Relaxed structures from a DFT study of interstitial N in SiO2 (P3221)

They can include metastable forms and reference structures, such as a clean host or a free molecule. Learned potentials proposed many of the starting structures, and made any amorphous part.

A periodic cell (NO48Si24, charge -2, net moment 1 μB), relaxed in HSE06:
73
Lattice="-4.9196 -8.521 0 -9.8392 0 0 0 0 -10.8317" pbc="T T T"
Si -13.384 -6.573 -10.813
Si -1.263 -2.179 -10.799
N -13.021 -8.518 -10.65
O -7.058 -5.986 -10.212
O -9.641 -1.985 -10.247
O -4.452 -1.697 -10.228
O -11.965 -6.098 -10.133
O -6.956 -2.211 -9.875
O -9.485 -6.75 -9.658
O -4.666 -6.776 -9.62
O -2.178 -2.629 -9.555
Si -8.32 -1.405 -9.583
Si -6.107 -6.507 -9.021
Si -10.912 -6.426 -8.969
Si -3.63 -2.276 -8.976
O -6.686 -7.895 -8.421
O -4.315 -3.586 -8.36
O -8.745 -3.55 -8.305
O -11.289 -7.784 -8.17
O -8.431 -0.866 -8.061
O -10.822 -5.23 -7.917
O -6.053 -5.456 -7.797
O -3.546 -1.17 -7.801
Si -9.759 -4.122 -7.299
Si -7.547 -8.506 -7.208
Si -12.392 -8.435 -7.202
Si -5.178 -4.261 -7.184
O -8.468 -7.37 -6.553
O -13.332 -7.302 -6.565
O -10.774 -3.032 -6.582
O -6.123 -3.185 -6.474
O -4.177 -4.836 -6.054
O -1.664 -0.57 -6.058
O -9.105 -4.888 -5.979
O -6.707 -0.697 -6.018
Si -8.637 -6.277 -5.369
Si -3.662 -6.213 -5.398
Si -1.145 -1.967 -5.425
Si -6.211 -2.063 -5.328
O -12.1 -5.94 -4.68
O -4.757 -1.883 -4.659
O -7.238 -6.082 -4.586
O -9.633 -1.629 -4.612
O -4.746 -6.784 -4.362
O -2.24 -2.508 -4.364
O -9.698 -6.889 -4.321
O -7.228 -2.542 -4.184
Si -11.125 -6.653 -3.597
Si -3.638 -2.345 -3.593
Si -6.105 -6.559 -3.545
Si -8.645 -2.233 -3.485
O -11.712 -8.04 -3.094
O -9.249 -3.636 -2.963
O -6.531 -7.959 -2.863
O -3.979 -3.749 -2.882
O -3.527 -1.177 -2.483
O -10.907 -5.589 -2.398
O -5.923 -5.436 -2.413
O -8.498 -1.242 -2.237
Si -10.082 -4.362 -1.794
Si -2.612 -0.069 -1.766
Si -4.9 -4.401 -1.695
O -13.333 -7.078 -1.565
Si -7.574 -0.007 -1.645
O -8.416 -7.408 -1.134
O -11.102 -3.31 -1.119
O -5.812 -3.193 -1.146
O -6.124 -0.611 -1.049
O -9.047 -4.91 -0.69
O -1.77 -0.78 -0.594
O -4.097 -5.023 -0.473
Si -5.847 -1.918 -0.175
Si -8.513 -6.255 0

A periodic cell (NO48Si24, charge -3), relaxed in HSE06:
73
Lattice="-4.9196 -8.521 0 -9.8392 0 0 0 0 -10.8317" pbc="T T T"
N -13.288 -8.354 -10.802
Si -13.38 -6.576 -10.827
Si -8.44 -6.273 -10.769
Si -11.094 -2.286 -10.774
O -11.937 -6.044 -10.168
O -4.547 -1.644 -10.231
O -6.982 -6.03 -10.149
O -9.698 -2.085 -10.079
O -7.106 -2.057 -9.973
Si -8.432 -1.13 -9.761
O -9.468 -6.722 -9.629
O -2.303 -2.742 -9.634
O -4.52 -6.547 -9.425
Si -10.931 -6.414 -8.99
Si -3.708 -2.277 -9.022
Si -6.014 -6.493 -8.942
O -6.561 -7.934 -8.415
O -4.472 -3.518 -8.355
O -11.298 -7.795 -8.217
O -8.619 -3.878 -8.196
O -8.499 -0.786 -8.157
O -10.889 -5.272 -7.869
O -3.496 -1.169 -7.863
O -6.089 -5.504 -7.663
Si -12.413 -8.443 -7.263
Si -9.752 -4.247 -7.241
Si -2.572 -0.004 -7.246
Si -5.206 -4.275 -7.143
O -8.407 -7.37 -6.616
O -10.72 -3.044 -6.62
O -13.283 -7.321 -6.511
O -6.151 -3.273 -6.341
O -4.086 -4.814 -6.104
O -6.717 -0.765 -6.124
O -1.676 -0.613 -6.053
O -9.246 -4.978 -5.835
Si -8.682 -6.381 -5.363
Si -3.628 -6.187 -5.394
Si -10.974 -2.011 -5.444
Si -6.214 -2.051 -5.309
O -4.74 -1.851 -4.682
O -12.095 -5.89 -4.628
O -9.636 -1.655 -4.625
O -7.32 -6.166 -4.523
O -9.761 -7.107 -4.42
O -4.78 -6.705 -4.397
O -2.24 -2.557 -4.39
O -7.208 -2.457 -4.123
Si -11.126 -6.725 -3.619
Si -3.629 -2.327 -3.609
Si -6.114 -6.54 -3.529
Si -8.646 -2.174 -3.456
O -11.786 -8.102 -3.2
O -4.006 -3.702 -2.86
O -9.185 -3.597 -2.924
O -6.441 -7.94 -2.793
O -10.672 -5.683 -2.464
O -3.477 -1.134 -2.534
O -5.966 -5.372 -2.442
O -8.582 -1.14 -2.251
Si -9.973 -4.42 -1.791
O -13.058 -6.821 -1.654
Si -4.948 -4.357 -1.681
Si -2.546 -0.092 -1.738
Si -12.556 -8.412 -1.645
O -11.039 -3.429 -1.088
O -5.854 -3.134 -1.15
O -6.165 -0.537 -1.113
O -8.335 -7.457 -1.047
O -8.919 -4.941 -0.693
O -1.742 -0.898 -0.614
O -4.212 -5.023 -0.451
Si -5.939 -1.826 -0.212

A periodic cell (NO48Si24, charge +3), relaxed in DD-RSH-CAM:
73
Lattice="-4.9196 -8.521 0 -9.8392 0 0 0 0 -10.8317" pbc="T T T"
Si -10.951 -1.979 -10.829
Si -6.189 -1.914 -10.798
O -7.362 -6.511 -10.16
O -4.762 -1.676 -10.059
O -9.916 -6.8 -10.005
O -12.424 -6.075 -10.045
O -2.325 -2.575 -9.994
Si -6.383 -7.722 -9.89
O -4.921 -7.172 -9.908
O -9.729 -1.666 -9.884
O -7.215 -2.371 -9.66
Si -3.701 -2.487 -9.258
Si -11.204 -6.495 -9.126
Si -8.565 -2.112 -8.867
O -6.86 -8.516 -8.593
O -4.265 -3.816 -8.557
O -11.488 -7.81 -8.283
O -10.935 -5.255 -8.152
O -8.952 -3.53 -8.205
O -6.56 -5.117 -7.94
O -8.393 -1.023 -7.724
O -3.394 -1.887 -7.637
N -7.045 -4.465 -7.283
Si -9.945 -4.401 -7.277
Si -2.561 -0.447 -7.189
Si -12.39 -8.384 -7.104
Si -4.178 -3.391 -7.014
O -8.406 -7.859 -6.549
O -13.268 -7.187 -6.51
O -8.953 -5.358 -6.451
O -5.54 -2.819 -6.457
O -10.778 -3.431 -6.352
O -1.496 -0.93 -6.155
O -3.691 -4.575 -6.128
O -6.512 -0.468 -5.963
Si -8.537 -6.608 -5.524
Si -13.302 -6.029 -5.413
Si -10.872 -2.217 -5.323
Si -5.915 -1.761 -5.263
O -7.106 -6.25 -4.918
O -11.916 -5.91 -4.674
O -9.477 -1.867 -4.69
O -4.523 -1.567 -4.497
O -4.627 -6.361 -4.384
O -9.55 -6.832 -4.342
O -2.16 -2.594 -4.265
O -6.975 -2.444 -4.314
Si -6.06 -6.353 -3.703
Si -10.901 -6.443 -3.575
Si -8.383 -2.236 -3.594
Si -3.49 -2.244 -3.463
O -11.419 -7.773 -2.883
O -8.8 -3.603 -2.907
O -6.389 -7.694 -2.845
O -4.105 -3.523 -2.761
O -6.136 -5.139 -2.673
O -10.706 -5.288 -2.483
O -8.32 -1.079 -2.516
O -3.096 -1.196 -2.316
Si -12.395 -8.446 -1.829
Si -7.411 -8.359 -1.844
Si -9.794 -4.17 -1.819
Si -5.194 -4.193 -1.794
O -13.419 -7.369 -1.266
O -8.538 -7.373 -1.344
O -10.638 -2.91 -1.218
O -6.035 -3.043 -1.073
O -4.501 -5.043 -0.626
O -8.982 -4.855 -0.619
O -6.638 -0.546 -0.617
O -1.637 -0.346 -0.375
Si -3.881 -6.392 -0.055
Si -8.753 -6.346 -0.13

A periodic cell (NO48Si24, charge +2, net moment 1 μB), relaxed in DD-RSH-CAM:
73
Lattice="-4.9196 -8.521 0 -9.8392 0 0 0 0 -10.8317" pbc="T T T"
Si -11.005 -2.091 -10.783
O -11.729 -5.923 -10.378
O -7.078 -5.932 -10.177
O -9.545 -1.923 -10.185
O -4.633 -1.773 -10.168
O -4.501 -7.785 -9.973
O -9.432 -6.733 -9.662
O -7.073 -2.499 -9.691
O -2.19 -2.363 -9.604
N -4.7 -6.817 -9.492
Si -10.887 -6.419 -9.087
Si -8.49 -2.228 -9.026
Si -3.644 -2.162 -8.987
Si -6.454 -6.277 -8.789
O -11.527 -7.714 -8.431
O -4.106 -3.516 -8.284
O -6.859 -7.629 -8.16
O -8.928 -3.526 -8.226
O -10.837 -5.259 -8.012
O -8.423 -0.963 -8.05
O -3.658 -1.002 -7.887
O -6.037 -5.149 -7.835
Si -12.433 -8.41 -7.302
Si -9.964 -4.188 -7.214
Si -7.73 -8.464 -7.076
Si -5.03 -4.097 -7.135
O -13.359 -7.273 -6.663
O -10.94 -3.104 -6.588
O -5.951 -3.002 -6.487
O -8.647 -7.422 -6.301
O -9.115 -4.892 -6.063
O -4.164 -4.863 -6.051
O -6.698 -0.564 -6.119
O -1.781 -0.635 -6.099
Si -1.3 -2.006 -5.452
Si -3.698 -6.256 -5.445
Si -6.208 -1.891 -5.382
Si -8.625 -6.183 -5.289
O -7.178 -5.992 -4.67
O -9.758 -1.745 -4.713
O -4.835 -1.548 -4.652
O -12.153 -6.056 -4.643
O -4.746 -6.81 -4.392
O -2.395 -2.503 -4.413
O -7.297 -2.46 -4.348
O -9.62 -6.442 -4.054
Si -3.76 -2.182 -3.665
Si -11.108 -6.607 -3.606
Si -6.113 -6.554 -3.619
Si -8.713 -2.262 -3.647
O -11.4 -8.074 -3.103
O -4.344 -3.555 -3.121
O -6.612 -7.923 -2.98
O -9.32 -3.623 -2.99
O -8.508 -1.167 -2.494
O -5.894 -5.505 -2.434
O -3.5 -1.189 -2.448
O -11.218 -5.566 -2.184
Si -4.997 -4.311 -1.894
Si -7.41 -0.167 -1.94
Si -10.04 -4.313 -1.767
Si -2.526 -0.103 -1.823
O -12.979 -7.331 -1.363
O -8.312 -7.532 -1.049
Si -12.434 -5.902 -0.953
O -3.773 -4.872 -1.005
O -5.884 -3.358 -0.994
O -10.99 -3.346 -0.968
O -9.027 -5.071 -0.836
O -6.541 -0.845 -0.812
O -1.541 -0.781 -0.765
Si -8.481 -6.337 -0.043
Si -6.031 -2.121 -0.002

A periodic cell (NO48Si24, charge +1), relaxed in DD-RSH-CAM:
73
Lattice="-4.9196 -8.521 0 -9.8392 0 0 0 0 -10.8317" pbc="T T T"
Si -6.103 -2.093 -10.815
O -12.006 -6.075 -10.216
O -7.092 -6.108 -10.201
O -4.68 -1.807 -10.157
O -9.531 -1.776 -10.129
O -2.171 -2.423 -9.802
O -4.584 -6.75 -9.693
O -9.552 -6.717 -9.71
O -7.104 -2.584 -9.665
Si -6.045 -6.635 -9.164
Si -10.987 -6.481 -9.058
Si -3.564 -2.183 -9.102
Si -8.517 -2.249 -8.997
O -3.973 -3.563 -8.374
O -11.457 -7.817 -8.338
O -9.058 -3.554 -8.266
O -6.519 -7.798 -8.239
O -10.933 -5.308 -7.985
O -3.464 -1.055 -7.983
N -6.039 -5.207 -7.943
O -8.35 -1.097 -7.914
O -7.133 -5.001 -7.601
Si -12.374 -8.499 -7.231
Si -7.516 -8.511 -7.188
Si -10.035 -4.25 -7.213
Si -4.794 -4.074 -7.144
O -13.337 -7.42 -6.559
O -10.966 -3.144 -6.554
O -8.46 -7.42 -6.532
O -5.745 -3.021 -6.494
O -9.211 -4.982 -6.059
O -4.039 -4.971 -6.125
O -1.708 -0.677 -6.073
O -6.539 -0.604 -6.084
Si -13.45 -6.341 -5.4
Si -8.626 -6.306 -5.393
Si -1.21 -2.038 -5.408
Si -6.045 -1.922 -5.358
O -7.186 -6.018 -4.764
O -12.068 -6.113 -4.67
O -9.628 -1.809 -4.739
O -4.687 -1.661 -4.589
O -4.739 -6.75 -4.368
O -7.151 -2.486 -4.373
O -2.258 -2.522 -4.313
O -9.604 -6.81 -4.249
Si -6.139 -6.496 -3.654
Si -8.557 -2.267 -3.651
Si -11.01 -6.542 -3.555
Si -3.624 -2.245 -3.551
O -6.628 -7.846 -2.974
O -9.01 -3.633 -2.974
O -11.479 -7.885 -2.851
O -4.154 -3.612 -2.937
O -10.88 -5.371 -2.481
O -5.987 -5.382 -2.527
O -8.424 -1.141 -2.532
O -3.415 -1.193 -2.383
Si -9.922 -4.275 -1.836
Si -5.059 -4.301 -1.824
Si -7.515 -0.069 -1.793
Si -2.528 -0.016 -1.799
O -13.372 -7.49 -1.12
O -8.414 -7.481 -1.101
O -5.972 -3.225 -1.093
O -10.794 -3.135 -1.147
O -8.992 -4.963 -0.735
O -4.127 -4.994 -0.727
O -6.643 -0.76 -0.655
O -1.521 -0.609 -0.706
Si -13.419 -6.319 -0.054
Si -8.546 -6.313 -0.04
Si -10.916 -1.993 -0.047

A periodic cell (NO48Si24, net moment 1 μB), relaxed in DD-RSH-CAM:
73
Lattice="-4.9196 -8.521 0 -9.8392 0 0 0 0 -10.8317" pbc="T T T"
Si -6.11 -2.098 -10.796
O -12.011 -6.081 -10.207
O -7.064 -6.133 -10.229
O -4.702 -1.833 -10.108
O -9.555 -1.724 -10.137
O -2.188 -2.406 -9.792
O -4.599 -6.809 -9.715
O -9.554 -6.719 -9.72
O -7.153 -2.554 -9.68
Si -6.038 -6.572 -9.097
Si -10.983 -6.488 -9.058
Si -3.575 -2.213 -9.051
Si -8.554 -2.22 -8.998
O -6.546 -7.855 -8.314
O -11.454 -7.83 -8.345
O -3.929 -3.589 -8.329
O -9.136 -3.511 -8.287
O -10.93 -5.328 -7.972
N -5.96 -5.281 -7.958
O -8.375 -1.073 -7.91
O -3.488 -1.073 -7.943
O -7.18 -5.14 -7.573
Si -12.375 -8.493 -7.229
Si -7.506 -8.505 -7.213
Si -10.048 -4.246 -7.21
Si -4.867 -4.176 -7.193
O -13.302 -7.395 -6.545
O -8.449 -7.426 -6.527
O -10.992 -3.161 -6.527
O -5.767 -3.055 -6.538
O -4.006 -4.917 -6.086
O -1.691 -0.672 -6.088
O -6.544 -0.631 -6.101
O -9.234 -4.961 -6.044
Si -13.442 -6.298 -5.399
Si -8.597 -6.281 -5.425
Si -6.049 -1.973 -5.408
Si -1.217 -2.031 -5.409
O -7.18 -5.991 -4.756
O -9.63 -1.813 -4.738
O -12.062 -6.103 -4.644
O -4.699 -1.701 -4.619
O -4.726 -6.74 -4.364
O -7.155 -2.511 -4.398
O -9.579 -6.789 -4.274
O -2.249 -2.483 -4.284
Si -6.131 -6.481 -3.662
Si -8.544 -2.263 -3.663
Si -10.975 -6.528 -3.561
Si -3.639 -2.233 -3.559
O -6.63 -7.831 -2.982
O -8.995 -3.607 -2.943
O -4.138 -3.592 -2.899
O -11.423 -7.875 -2.846
O -8.382 -1.12 -2.564
O -10.844 -5.363 -2.478
O -5.975 -5.373 -2.529
O -3.472 -1.142 -2.419
Si -7.477 -8.514 -1.82
Si -9.905 -4.264 -1.812
Si -5.049 -4.304 -1.804
Si -7.475 -0.059 -1.804
O -13.337 -7.486 -1.136
O -8.432 -7.451 -1.124
O -5.97 -3.236 -1.069
O -10.794 -3.137 -1.123
O -4.123 -5.012 -0.717
O -8.977 -4.945 -0.708
O -6.612 -0.764 -0.668
O -1.56 -0.626 -0.748
Si -13.431 -6.345 -0.034
Si -8.517 -6.305 -0.022
Si -10.942 -1.977 -0.04

A periodic cell (NO48Si24, charge -1), relaxed in DD-RSH-CAM:
73
Lattice="-4.9196 -8.521 0 -9.8392 0 0 0 0 -10.8317" pbc="T T T"
Si -3.666 -6.308 -10.813
O -7.157 -6.055 -10.11
O -12.113 -6.016 -10.109
O -4.755 -1.865 -10.071
O -9.692 -1.72 -10.105
O -9.649 -6.741 -9.794
O -2.296 -2.563 -9.771
O -7.246 -2.457 -9.774
O -4.726 -6.775 -9.71
Si -6.156 -6.609 -8.987
Si -11.023 -6.471 -9.044
Si -3.683 -2.384 -9.005
Si -8.621 -2.187 -9.022
O -6.709 -8.024 -8.468
O -11.486 -7.827 -8.353
O -4.146 -3.776 -8.374
O -9.131 -3.501 -8.31
O -10.895 -5.327 -7.958
O -8.427 -1.043 -7.931
O -3.53 -1.303 -7.846
N -6.076 -5.591 -7.647
Si -2.647 -0.107 -7.253
Si -12.39 -8.502 -7.232
O -7.399 -5.445 -7.173
Si -10.019 -4.231 -7.203
Si -5.014 -4.368 -7.149
O -10.988 -3.135 -6.559
O -8.508 -7.58 -6.548
O -13.287 -7.415 -6.503
O -5.851 -3.166 -6.529
O -6.539 -0.698 -6.162
O -1.648 -0.672 -6.134
O -9.264 -4.89 -5.993
O -3.988 -4.919 -6.042
Si -8.297 -6.18 -5.731
Si -6.043 -2.027 -5.451
Si -13.347 -6.287 -5.372
Si -1.19 -2.019 -5.429
O -11.902 -6.098 -4.753
O -6.977 -6.082 -4.795
O -9.604 -1.798 -4.749
O -4.674 -1.756 -4.697
O -9.339 -6.695 -4.417
O -7.126 -2.486 -4.381
O -2.214 -2.448 -4.284
O -4.539 -6.737 -4.236
Si -10.728 -6.461 -3.717
Si -8.497 -2.149 -3.657
Si -6.005 -6.505 -3.639
Si -3.622 -2.195 -3.593
O -6.486 -7.834 -2.893
O -11.261 -7.73 -2.866
O -4.097 -3.525 -2.857
O -8.911 -3.416 -2.805
O -8.291 -0.913 -2.676
O -10.7 -5.268 -2.633
O -5.934 -5.339 -2.546
O -3.497 -1.032 -2.518
Si -12.281 -8.427 -1.864
Si -7.479 -8.475 -1.825
Si -5.043 -4.26 -1.804
Si -9.878 -4.195 -1.817
O -8.39 -7.361 -1.151
O -13.261 -7.413 -1.109
O -10.866 -3.151 -1.12
O -5.992 -3.195 -1.101
O -4.156 -4.97 -0.689
O -9.009 -4.891 -0.675
O -6.536 -0.697 -0.744
O -1.716 -0.685 -0.687
Si -8.548 -6.26 -0.008
Si -6.135 -2.048 -0.004
Si -1.231 -2.034 0

A periodic cell (NO48Si24, charge -2, net moment 1 μB), relaxed in DD-RSH-CAM:
73
Lattice="-4.9196 -8.521 0 -9.8392 0 0 0 0 -10.8317" pbc="T T T"
Si -8.536 -6.295 -10.829
Si -1.266 -2.19 -10.802
N -8.116 -0.005 -10.664
O -7.127 -6.013 -10.161
O -9.695 -1.935 -10.188
O -4.521 -1.708 -10.185
O -12.031 -6.118 -10.083
O -7.019 -2.216 -9.916
O -4.731 -6.786 -9.718
O -9.557 -6.746 -9.707
O -2.231 -2.599 -9.61
Si -8.341 -1.387 -9.591
Si -6.11 -6.492 -9.037
Si -10.937 -6.405 -8.971
Si -3.639 -2.239 -8.979
O -6.651 -7.837 -8.365
O -8.763 -3.476 -8.251
O -4.28 -3.52 -8.303
O -11.292 -7.715 -8.122
O -8.38 -0.824 -8.097
O -10.783 -5.191 -7.976
O -5.986 -5.409 -7.874
O -3.503 -1.114 -7.857
Si -9.749 -4.127 -7.29
Si -7.503 -8.509 -7.204
Si -12.362 -8.443 -7.199
Si -5.132 -4.264 -7.187
O -13.296 -7.372 -6.493
O -8.401 -7.419 -6.488
O -10.756 -3.11 -6.504
O -6.064 -3.245 -6.415
O -4.146 -4.911 -6.113
O -6.662 -0.758 -6.086
O -1.635 -0.646 -6.111
O -9.078 -4.956 -6.045
Si -8.643 -6.303 -5.366
Si -3.68 -6.252 -5.393
Si -1.167 -2.007 -5.415
Si -6.22 -2.089 -5.337
O -12.17 -5.973 -4.617
O -4.82 -1.899 -4.603
O -9.709 -1.661 -4.554
O -7.3 -6.089 -4.523
O -9.755 -6.858 -4.371
O -4.816 -6.762 -4.408
O -2.311 -2.495 -4.409
O -7.295 -2.505 -4.246
Si -11.131 -6.63 -3.589
Si -3.659 -2.312 -3.592
Si -6.122 -6.526 -3.542
Si -8.66 -2.207 -3.483
O -11.649 -8.009 -3.042
O -9.211 -3.59 -2.909
O -6.519 -7.887 -2.809
O -3.967 -3.674 -2.825
O -5.869 -5.39 -2.462
O -3.489 -1.121 -2.544
O -10.869 -5.539 -2.448
O -8.465 -1.187 -2.288
Si -10.039 -4.364 -1.793
Si -2.589 -0.065 -1.773
Si -4.877 -4.387 -1.696
O -13.271 -7.079 -1.558
Si -7.542 0 -1.647
O -8.393 -7.464 -1.08
O -11.027 -3.345 -1.064
O -5.787 -3.228 -1.096
O -6.15 -0.676 -1.055
O -9.028 -4.98 -0.735
O -1.76 -0.84 -0.661
O -4.083 -5.052 -0.513
Si -5.877 -1.95 -0.162
Si -13.398 -6.58 0

A periodic cell (NO48Si24, charge -3), relaxed in DD-RSH-CAM:
73
Lattice="-4.9196 -8.521 0 -9.8392 0 0 0 0 -10.8317" pbc="T T T"
N -13.253 -8.356 -10.825
Si -8.466 -6.309 -10.778
Si -11.099 -2.276 -10.778
O -4.629 -1.687 -10.172
O -7.051 -6.059 -10.114
O -12.002 -6.046 -10.1
O -7.18 -2.079 -10.027
O -9.76 -1.987 -10.037
Si -8.445 -1.111 -9.778
O -9.531 -6.708 -9.679
O -2.344 -2.693 -9.687
O -4.589 -6.595 -9.522
Si -6.032 -6.483 -8.963
Si -10.947 -6.393 -8.985
Si -3.711 -2.256 -9.015
O -6.556 -7.879 -8.361
O -4.402 -3.481 -8.287
O -11.295 -7.732 -8.172
O -8.445 -0.736 -8.204
O -8.632 -3.773 -8.127
O -10.829 -5.239 -7.91
O -3.467 -1.12 -7.918
O -6.04 -5.45 -7.745
Si -12.379 -8.455 -7.267
Si -9.744 -4.235 -7.216
Si -2.549 -0.009 -7.239
Si -5.153 -4.289 -7.142
O -8.362 -7.416 -6.549
O -10.722 -3.109 -6.533
O -13.251 -7.407 -6.447
O -6.066 -3.332 -6.281
O -4.06 -4.915 -6.157
O -6.674 -0.84 -6.206
O -1.662 -0.68 -6.104
O -9.21 -5.031 -5.887
Si -8.678 -6.401 -5.352
Si -3.641 -6.247 -5.393
Si -11.011 -2.042 -5.424
Si -6.226 -2.08 -5.324
O -12.155 -5.946 -4.587
O -4.81 -1.855 -4.623
O -9.729 -1.68 -4.553
O -7.356 -6.184 -4.479
O -9.792 -7.064 -4.439
O -4.833 -6.71 -4.442
O -2.325 -2.539 -4.428
O -7.29 -2.423 -4.207
Si -11.122 -6.697 -3.607
Si -3.662 -2.284 -3.603
Si -6.119 -6.516 -3.536
Si -8.665 -2.143 -3.455
O -11.698 -8.075 -3.143
O -9.149 -3.542 -2.857
O -3.996 -3.613 -2.792
O -6.428 -7.863 -2.734
O -3.446 -1.059 -2.607
O -10.664 -5.602 -2.525
O -5.906 -5.323 -2.517
O -8.544 -1.082 -2.303
Si -9.943 -4.409 -1.788
Si -2.533 -0.079 -1.755
Si -4.934 -4.346 -1.688
Si -12.504 -8.415 -1.643
O -12.963 -6.828 -1.624
O -5.849 -3.185 -1.097
O -6.176 -0.616 -1.112
O -8.323 -7.508 -1.003
O -10.964 -3.447 -1.024
O -8.909 -5.011 -0.743
O -1.748 -0.952 -0.694
O -4.215 -5.073 -0.508
Si -5.972 -1.878 -0.196
Si -13.375 -6.59 -0.012

A periodic cell (NO48Si24, charge +2, atomic moments summing to 0.8 μB), relaxed in r2SCAN:
73
Lattice="-4.9196 -8.521 0 -9.8392 0 0 0 0 -10.8317" pbc="T T T"
Si -1.131 -1.929 -10.812
O -7.157 -6.305 -10.393
O -12.168 -5.961 -10.097
O -4.738 -1.775 -10.143
O -9.594 -1.586 -10.078
Si -6.232 -7.548 -9.97
O -4.72 -7.063 -9.963
O -9.668 -6.706 -9.753
O -2.248 -2.457 -9.803
O -7.183 -2.58 -9.706
Si -3.676 -2.295 -9.075
Si -11.1 -6.526 -9.024
Si -8.582 -2.25 -8.977
O -6.655 -8.193 -8.581
O -11.562 -7.952 -8.438
O -4.087 -3.75 -8.429
O -9.245 -3.616 -8.448
O -7.051 -5.094 -8.064
O -10.98 -5.474 -7.804
O -3.584 -1.299 -7.804
O -8.389 -1.237 -7.741
N -6.022 -5.374 -7.622
Si -2.603 -0.127 -7.269
Si -10.036 -4.311 -7.217
Si -7.482 -0.019 -7.191
Si -4.727 -4.055 -7.009
O -8.379 -7.423 -6.672
O -13.354 -7.399 -6.557
O -10.956 -3.22 -6.478
O -5.716 -2.976 -6.435
O -8.947 -4.929 -6.182
O -1.611 -0.668 -6.13
O -3.915 -4.888 -5.967
O -6.459 -0.514 -6.035
Si -8.443 -6.304 -5.494
Si -10.923 -2.013 -5.404
Si -13.314 -6.337 -5.348
Si -5.913 -1.821 -5.282
O -6.931 -6.079 -4.939
O -11.847 -6.122 -4.759
O -9.438 -1.741 -4.849
O -4.485 -1.562 -4.578
O -4.524 -6.755 -4.202
O -9.368 -6.725 -4.246
O -6.963 -2.403 -4.221
O -2.05 -2.439 -4.177
Si -6.013 -6.481 -3.659
Si -10.827 -6.515 -3.576
Si -8.452 -2.174 -3.645
Si -3.486 -2.237 -3.491
O -8.96 -3.557 -2.994
O -11.27 -7.916 -2.906
O -6.576 -7.828 -2.93
O -4.086 -3.622 -2.937
O -10.84 -5.314 -2.479
O -6.044 -5.317 -2.545
O -8.434 -1.015 -2.521
O -3.306 -1.25 -2.201
Si -9.934 -4.132 -1.858
Si -12.37 -8.451 -1.848
Si -7.566 -8.383 -1.809
Si -5.121 -4.203 -1.83
O -13.264 -7.199 -1.369
O -8.67 -7.347 -1.294
O -6.056 -3.03 -1.236
O -10.821 -2.889 -1.248
O -4.301 -4.855 -0.59
O -9.063 -4.77 -0.642
O -6.707 -0.576 -0.565
O -1.644 -0.278 -0.391
Si -8.696 -6.235 -0.102
Si -3.667 -6.249 -0.096
Si -6.182 -1.991 -0.006
